Relaxed structures: B4P2AsSb

In B4P2AsSb, one B atom in 16 (next to 2 P and 2 Sb) was replaced by Ga or Ge. All runs used one cell of 32 atoms, in which the atoms and the lattice relaxed.

B4P2AsSb (Pmm2), relaxed in r2SCAN+rVV10:
{"group": "Pmm2", "cell": {"a": 3.362, "b": 6.733, "c": 4.784}, "sites": [["As", "1d", 0.5, 0.5, 0.2534], ["B", "1a", 0, 0, 0.955], ["B", "1b", 0, 0.5, 0.9973], ["B", "2h", 0.5, 0.265, 0.523], ["P", "2g", 0, 0.2573, 0.7501], ["Sb", "1c", 0.5, 0, 0.2481]]}

B4P2AsSb (Pmm2), relaxed in B3LYP+SOC:
{"group": "Pmm2", "cell": {"a": 3.392, "b": 6.791, "c": 4.827}, "sites": [["As", "1d", 0.5, 0.5, 0.2539], ["B", "1a", 0, 0, 0.9569], ["B", "1b", 0, 0.5, 0.9969], ["B", "2h", 0.5, 0.2643, 0.5223], ["P", "2g", 0, 0.2569, 0.7501], ["Sb", "1c", 0.5, 0, 0.2476]]}

B4P2AsSb (Pmm2), relaxed in HSE06:
{"group": "Pmm2", "cell": {"a": 3.357, "b": 6.723, "c": 4.777}, "sites": [["As", "1d", 0.5, 0.5, 0.2533], ["B", "1a", 0, 0, 0.9556], ["B", "1b", 0, 0.5, 0.9972], ["B", "2h", 0.5, 0.2647, 0.5227], ["P", "2g", 0, 0.2572, 0.7501], ["Sb", "1c", 0.5, 0, 0.2481]]}

Ga substituting for B (next to 2 P and 2 Sb) in B4P2AsSb (Pmm2), 1 in 16, relaxed in r2SCAN:
{"group": "Fmm2", "cell": {"a": 13.602, "b": 13.694, "c": 9.693}, "sites": [["As", "16e", 0.1264, 0.2488, 0.8755], ["B", "4a", 0, 0, 0.5233], ["B", "8b", 0.25, 0.25, 0.0017], ["B", "8c", 0, 0.2449, 0.5022], ["B", "8d", 0.2477, 0, 0.5207], ["B", "16e", 0.1263, 0.1355, 0.2426], ["B", "16e", 0.1267, 0.1339, 0.7353], ["Ga", "4a", 0, 0, 0.0261], ["P", "8c", 0, 0.1263, 0.6238], ["P", "8c", 0, 0.1445, 0.1366], ["P", "16e", 0.2496, 0.13, 0.1229], ["Sb", "8d", 0.1228, 0, 0.3759], ["Sb", "8d", 0.1352, 0, 0.8619]]}

Ga substituting for B (next to 2 P and 2 Sb) in B4P2AsSb (Pmm2), 1 in 16, relaxed in PBEsol:
{"group": "Fmm2", "cell": {"a": 13.538, "b": 13.636, "c": 9.645}, "sites": [["As", "16e", 0.1264, 0.2487, 0.8758], ["B", "4a", 0, 0, 0.5238], ["B", "8b", 0.25, 0.25, 0.0021], ["B", "8c", 0, 0.2446, 0.5019], ["B", "8d", 0.2477, 0, 0.5214], ["B", "16e", 0.1265, 0.1356, 0.2422], ["B", "16e", 0.1266, 0.1342, 0.7348], ["Ga", "4a", 0, 0, 0.0273], ["P", "8c", 0, 0.1263, 0.6238], ["P", "8c", 0, 0.1453, 0.1371], ["P", "16e", 0.2496, 0.13, 0.1229], ["Sb", "8d", 0.1228, 0, 0.3756], ["Sb", "8d", 0.1353, 0, 0.8613]]}

Ga substituting for B (next to 2 P and 2 Sb) in B4P2AsSb (Pmm2), 1 in 16, relaxed in r2SCAN+rVV10:
{"group": "Fmm2", "cell": {"a": 13.576, "b": 13.667, "c": 9.673}, "sites": [["As", "16e", 0.1264, 0.2488, 0.8755], ["B", "4a", 0, 0, 0.5234], ["B", "8b", 0.25, 0.25, 0.0018], ["B", "8c", 0, 0.2448, 0.5021], ["B", "8d", 0.2477, 0, 0.5209], ["B", "16e", 0.1263, 0.1355, 0.2425], ["B", "16e", 0.1267, 0.134, 0.7352], ["Ga", "4a", 0, 0, 0.0263], ["P", "8c", 0, 0.1263, 0.6238], ["P", "8c", 0, 0.1446, 0.1366], ["P", "16e", 0.2496, 0.13, 0.1229], ["Sb", "8d", 0.1228, 0, 0.3758], ["Sb", "8d", 0.1352, 0, 0.8619]]}

Ga substituting for B (next to 2 P and 2 Sb) in B4P2AsSb (Pmm2), 1 in 16, relaxed in B3LYP+SOC:
{"group": "Fmm2", "cell": {"a": 13.717, "b": 13.791, "c": 9.766}, "sites": [["As", "16e", 0.1263, 0.2488, 0.8754], ["B", "4a", 0, 0, 0.5223], ["B", "8b", 0.25, 0.25, 0.0019], ["B", "8c", 0, 0.2449, 0.5029], ["B", "8d", 0.2475, 0, 0.5195], ["B", "16e", 0.1261, 0.1354, 0.2429], ["B", "16e", 0.1269, 0.1335, 0.7355], ["Ga", "4a", 0, 0, 0.0245], ["P", "8c", 0, 0.1261, 0.6239], ["P", "8c", 0, 0.1442, 0.1367], ["P", "16e", 0.2496, 0.1299, 0.123], ["Sb", "8d", 0.1227, 0, 0.3762], ["Sb", "8d", 0.1355, 0, 0.862]]}

Ga substituting for B (next to 2 P and 2 Sb) in B4P2AsSb (Pmm2), 1 in 16, relaxed in HSE06:
{"group": "Fmm2", "cell": {"a": 13.56, "b": 13.651, "c": 9.661}, "sites": [["As", "16e", 0.1264, 0.2488, 0.8756], ["B", "4a", 0, 0, 0.5231], ["B", "8b", 0.25, 0.25, 0.0018], ["B", "8c", 0, 0.2447, 0.502], ["B", "8d", 0.2477, 0, 0.5205], ["B", "16e", 0.1264, 0.1354, 0.2427], ["B", "16e", 0.1267, 0.134, 0.7352], ["Ga", "4a", 0, 0, 0.0264], ["P", "8c", 0, 0.1262, 0.6238], ["P", "8c", 0, 0.145, 0.1371], ["P", "16e", 0.2496, 0.13, 0.1229], ["Sb", "8d", 0.1228, 0, 0.3758], ["Sb", "8d", 0.1354, 0, 0.8614]]}

Ge substituting for B (next to 2 P and 2 Sb) in B4P2AsSb (Pmm2), 1 in 16, relaxed in r2SCAN:
{"group": "Fmm2", "cell": {"a": 13.572, "b": 13.725, "c": 9.672}, "sites": [["As", "16e", 0.1262, 0.2491, 0.8753], ["B", "4a", 0, 0, 0.5246], ["B", "8b", 0.25, 0.25, 0.002], ["B", "8c", 0, 0.2449, 0.5017], ["B", "8d", 0.2478, 0, 0.5226], ["B", "16e", 0.126, 0.1346, 0.7354], ["B", "16e", 0.1265, 0.1351, 0.2421], ["Ge", "4a", 0, 0, 0.0255], ["P", "8c", 0, 0.1265, 0.6241], ["P", "8c", 0, 0.1462, 0.1375], ["P", "16e", 0.2496, 0.1298, 0.1229], ["Sb", "8d", 0.1225, 0, 0.3755], ["Sb", "8d", 0.1377, 0, 0.8601]]}

Ge substituting for B (next to 2 P and 2 Sb) in B4P2AsSb (Pmm2), 1 in 16, relaxed in PBEsol:
{"group": "Fmm2", "cell": {"a": 13.506, "b": 13.673, "c": 9.629}, "sites": [["As", "16e", 0.1263, 0.249, 0.8756], ["B", "4a", 0, 0, 0.5253], ["B", "8b", 0.25, 0.25, 0.0024], ["B", "8c", 0, 0.2446, 0.5014], ["B", "8d", 0.2478, 0, 0.5232], ["B", "16e", 0.1259, 0.1349, 0.735], ["B", "16e", 0.1267, 0.1352, 0.2418], ["Ge", "4a", 0, 0, 0.0269], ["P", "8c", 0, 0.1266, 0.624], ["P", "8c", 0, 0.1473, 0.1381], ["P", "16e", 0.2495, 0.1298, 0.1228], ["Sb", "8d", 0.1224, 0, 0.3751], ["Sb", "8d", 0.1378, 0, 0.8593]]}

Ge substituting for B (next to 2 P and 2 Sb) in B4P2AsSb (Pmm2), 1 in 16, relaxed in r2SCAN+rVV10:
{"group": "Fmm2", "cell": {"a": 13.545, "b": 13.7, "c": 9.656}, "sites": [["As", "16e", 0.1262, 0.249, 0.8753], ["B", "4a", 0, 0, 0.5248], ["B", "8b", 0.25, 0.25, 0.002], ["B", "8c", 0, 0.2448, 0.5016], ["B", "8d", 0.2478, 0, 0.5228], ["B", "16e", 0.126, 0.1347, 0.7353], ["B", "16e", 0.1266, 0.1351, 0.2421], ["Ge", "4a", 0, 0, 0.0256], ["P", "8c", 0, 0.1266, 0.6241], ["P", "8c", 0, 0.1463, 0.1375], ["P", "16e", 0.2495, 0.1298, 0.1229], ["Sb", "8d", 0.1225, 0, 0.3755], ["Sb", "8d", 0.1377, 0, 0.86]]}
